Relaxed structures: BaGaPO

In BaGaPO, every Ba atom was replaced by Ca or Sr. Each began in the structure of BaGaPO, and the atoms and the lattice relaxed within its symmetry.

BaGaPO (P3m1), relaxed in PBEsol (Quantum ESPRESSO):
{"group": "P3m1", "cell": {"a": 4.011, "c": 6.15}, "sites": [["Ba", "1a", 0, 0, 0.9988], ["Ga", "1b", "1/3", "2/3", 0.4665], ["O", "1b", "1/3", "2/3", 0.1626], ["P", "1c", "2/3", "1/3", 0.5959]]}

BaGaPO (P3m1), relaxed in PBEsol+D3 (GPAW):
{"group": "P3m1", "cell": {"a": 3.999, "c": 6.188}, "sites": [["Ba", "1a", 0, 0, 0.9998], ["Ga", "1b", "1/3", "2/3", 0.4676], ["O", "1b", "1/3", "2/3", 0.1593], ["P", "1c", "2/3", "1/3", 0.5971]]}

BaGaPO (P3m1), relaxed in mBEEF (VASP):
{"group": "P3m1", "cell": {"a": 4.038, "c": 6.213}, "sites": [["Ba", "1a", 0, 0, 0.0053], ["Ga", "1b", "1/3", "2/3", 0.4648], ["O", "1b", "1/3", "2/3", 0.1639], ["P", "1c", "2/3", "1/3", 0.5899]]}

CaGaPO (P3m1), relaxed in PBEsol+D3 (GPAW):
{"group": "P3m1", "cell": {"a": 3.756, "c": 5.756}, "sites": [["Ca", "1a", 0, 0, 0.0026], ["Ga", "1b", "1/3", "2/3", 0.4654], ["O", "1b", "1/3", "2/3", 0.1322], ["P", "1c", "2/3", "1/3", 0.6237]]}

CaGaPO (P3m1), relaxed in mBEEF (VASP):
{"group": "P3m1", "cell": {"a": 3.797, "c": 5.807}, "sites": [["Ca", "1a", 0, 0, 0.9969], ["Ga", "1b", "1/3", "2/3", 0.466], ["O", "1b", "1/3", "2/3", 0.1441], ["P", "1c", "2/3", "1/3", 0.6167]]}

SrGaPO (P3m1), relaxed in PBEsol (Quantum ESPRESSO) (doubtful: two programs disagree under PBEsol):
{"group": "P3m1", "cell": {"a": 3.878, "c": 5.909}, "sites": [["Ga", "1b", "1/3", "2/3", 0.4658], ["O", "1b", "1/3", "2/3", 0.1491], ["P", "1c", "2/3", "1/3", 0.6095], ["Sr", "1a", 0, 0, 0.9994]]}

SrGaPO (P3m1), relaxed in PBEsol+D3 (GPAW):
{"group": "P3m1", "cell": {"a": 3.877, "c": 5.938}, "sites": [["Ga", "1b", "1/3", "2/3", 0.4668], ["O", "1b", "1/3", "2/3", 0.1455], ["P", "1c", "2/3", "1/3", 0.6111], ["Sr", "1a", 0, 0, 0.0004]]}

SrGaPO (P3m1), relaxed in mBEEF (VASP):
{"group": "P3m1", "cell": {"a": 3.903, "c": 6.045}, "sites": [["Ga", "1b", "1/3", "2/3", 0.4635], ["O", "1b", "1/3", "2/3", 0.156], ["P", "1c", "2/3", "1/3", 0.605], ["Sr", "1a", 0, 0, 0.9993]]}

SrGaPO (P3m1), held on the lattice of BaGaPO, relaxed in PBEsol (Quantum ESPRESSO) (doubtful: two programs disagree under PBEsol):
{"group": "P3m1", "cell": {"a": 4.011, "c": 6.151}, "sites": [["Ga", "1b", "1/3", "2/3", 0.4612], ["O", "1b", "1/3", "2/3", 0.1522], ["P", "1c", "2/3", "1/3", 0.6002], ["Sr", "1a", 0, 0, 0.0101]]}

SrGaPO (P3m1), held on the lattice of BaGaPO, relaxed in PBEsol+D3 (GPAW):
{"group": "P3m1", "cell": {"a": 3.999, "c": 6.188}, "sites": [["Ga", "1b", "1/3", "2/3", 0.4626], ["O", "1b", "1/3", "2/3", 0.1495], ["P", "1c", "2/3", "1/3", 0.6005], ["Sr", "1a", 0, 0, 0.0112]]}

SrGaPO (P3m1), held on the lattice of BaGaPO, relaxed in mBEEF (VASP):
{"group": "P3m1", "cell": {"a": 4.037, "c": 6.214}, "sites": [["Ga", "1b", "1/3", "2/3", 0.4624], ["O", "1b", "1/3", "2/3", 0.1578], ["P", "1c", "2/3", "1/3", 0.5962], ["Sr", "1a", 0, 0, 0.0074]]}
